Relaxed structures: Co2ZrSi2

Superlattices of Co2ZrSi2 and Co2TiSi2 were built with (100) interfaces. Each has n planes of Zr and then n of Ti, and n was varied. Each stands free: its atoms and lattice relaxed, so the two kinds of layer share one in-plane lattice. The two pure crystals are given unstrained, in the same structure.

Co2ZrSi2 (I4/mmm), relaxed in BEEF-vdW (VASP):
{"group": "I4/mmm", "cell": {"a": 3.743, "c": 9.668}, "sites": [["Co", "4d", 0, 0.5, 0.25], ["Si", "4e", 0, 0, 0.3787], ["Zr", "2a", 0, 0, 0]]}

Co4ZrTiSi4 (P4/mmm), 1 + 1 superlattice, relaxed in PBEsol (VASP):
{"group": "P4/mmm", "cell": {"a": 3.662, "c": 9.564}, "sites": [["Co", "4i", 0, 0.5, 0.2473], ["Si", "2g", 0, 0, 0.3773], ["Si", "2h", 0.5, 0.5, 0.1189], ["Ti", "1a", 0, 0, 0], ["Zr", "1d", 0.5, 0.5, 0.5]]}

Co4ZrTiSi4 (P4/mmm), 1 + 1 superlattice, relaxed in BEEF-vdW (VASP):
{"group": "P4/mmm", "cell": {"a": 3.7, "c": 9.65}, "sites": [["Co", "4i", 0, 0.5, 0.2473], ["Si", "2g", 0, 0, 0.3782], ["Si", "2h", 0.5, 0.5, 0.118], ["Ti", "1a", 0, 0, 0], ["Zr", "1d", 0.5, 0.5, 0.5]]}

Co4ZrTiSi4 (Pmmn), 2 + 2 superlattice, relaxed in PBEsol (VASP):
{"group": "Pmmn", "origin": 2, "cell": {"a": 3.66, "b": 9.575, "c": 7.313}, "sites": [["Co", "4e", 0.25, 0.0021, 0.6243], ["Co", "4e", 0.25, 0.5016, 0.1257], ["Si", "4e", 0.25, 0.6289, 0.87], ["Si", "4e", 0.25, 0.6299, 0.38], ["Ti", "2a", 0.25, 0.25, 0.3737], ["Zr", "2a", 0.25, 0.25, 0.8761]]}

Co4ZrTiSi4 (Pmmn), 2 + 2 superlattice, relaxed in BEEF-vdW (VASP):
{"group": "Pmmn", "origin": 2, "cell": {"a": 3.698, "b": 9.662, "c": 7.388}, "sites": [["Co", "4e", 0.25, 0.0021, 0.6243], ["Co", "4e", 0.25, 0.5016, 0.1257], ["Si", "4e", 0.25, 0.6298, 0.8698], ["Si", "4e", 0.25, 0.6308, 0.3802], ["Ti", "2a", 0.25, 0.25, 0.3736], ["Zr", "2a", 0.25, 0.25, 0.8762]]}

Co2TiSi2 (I4/mmm), relaxed in BEEF-vdW (VASP):
{"group": "I4/mmm", "cell": {"a": 3.65, "c": 9.638}, "sites": [["Co", "4d", 0, 0.5, 0.25], ["Si", "4e", 0, 0, 0.3817], ["Ti", "2a", 0, 0, 0]]}
